Orthorhombic Eu2Pt6NiIn16 from first principles

The starting structure is that of Dy2Pt7In16 (Cmmm), with Dy replaced by Eu, and the Pt on one of its sites replaced by Ni.

Method
VASP relaxed the atoms and the lattice in PBE+U, with PBE PAW potentials (Ni_pv, In_d, Eu, Pt), a 520 eV cutoff, Gaussian smearing of 0.1 eV, U = 6 eV on Eu f and 3×3×6 k-points along the computed cell's own vectors. The spins are collinear and spin–orbit coupling is left out, so no moment has an orbital part. An atom's moment is the part within a sphere round it, so the atoms' moments needn't add up to the cell's. In a test, a search of spin orders like the one below ended with antiparallel spins for three in four known antiferromagnets, and with parallel ones for seven in eight ferromagnets.

Computing times, on virtual CPUs of a shared server
Method | k-points | Work | Runs | Total CPU time
PBE+U (VASP) | 3×3×6 | 1 cell of 25 atoms, relaxed | 5 | 63 h
A total includes any relaxation, mostly from another method's geometry, and further runs for band edges, spin states, other properties or references, whose cells and meshes can differ.

The PBE+U formation energy is against the pure elements, each relaxed by the same method, and has no fitted corrections. In a test on known compounds, such values lay typically 0.05 eV per atom from measured enthalpies, and over 0.18 in one case of ten. It doesn't show whether the crystal is stable against other compounds.

Results
Property | Method and value
Net spin moment of the 25-atom cell | PBE+U gives 14.35 μB
Formation energy | PBE+U gives −0.450 eV/atom
Volume | PBE+U gives 22.70 Å³ per atom

In PBE+U the state given has parallel spins, and no gap or one of under 0.1 eV. Its spins started with sizes of 1.5 μB on Ni and 7 μB on Eu. The crystal was first relaxed from a start with the spin of Eu opposed to those of the 3d metals, and two other patterns of signs were then tried at that geometry. The first state is the one given. The nearest other had antiparallel spins that cancel, and lay 4 meV per atom of Eu above it. So small a difference leaves the true order open. The relaxation kept the symmetry of the atoms and their starting spins. Any distortions of under 0.02 Å were then averaged out.

Structure
The crystal is orthorhombic (Cmmm). Its 25-atom cell in extended XYZ format, in Å:
25
Lattice="6.1302 -10.2445 0 6.1302 10.2445 0 0 0 4.5189" pbc="T T T"
Ni 6.13 0 2.259
In 4.612 0 0
In 7.649 0 0
In 4.59 -2.256 2.259
In 7.671 2.256 2.259
In 4.59 2.256 2.259
In 7.671 -2.256 2.259
In 4.504 -4.567 0
In 7.757 4.567 0
In 4.504 4.567 0
In 7.757 -4.567 0
In 4.568 -6.889 2.259
In 7.692 6.889 2.259
In 4.568 6.889 2.259
In 7.692 -6.889 2.259
In 6.13 8.646 0
In 6.13 -8.646 0
Eu 2.073 0 2.259
Eu 10.187 0 2.259
Pt 6.13 -4.595 2.259
Pt 6.13 4.595 2.259
Pt 2.824 -2.305 0
Pt 9.437 2.305 0
Pt 2.824 2.305 0
Pt 9.437 -2.305 0

Spin moments in μB, in the same order of atoms:
PBE+U: 0.00 0.00 0.00 0.00 0.00 0.00 0.00 0.00 0.00 0.00 0.00 0.00 0.00 0.00 0.00 0.01 0.01 6.73 6.73 0.00 0.00 0.00 0.00 0.00 0.00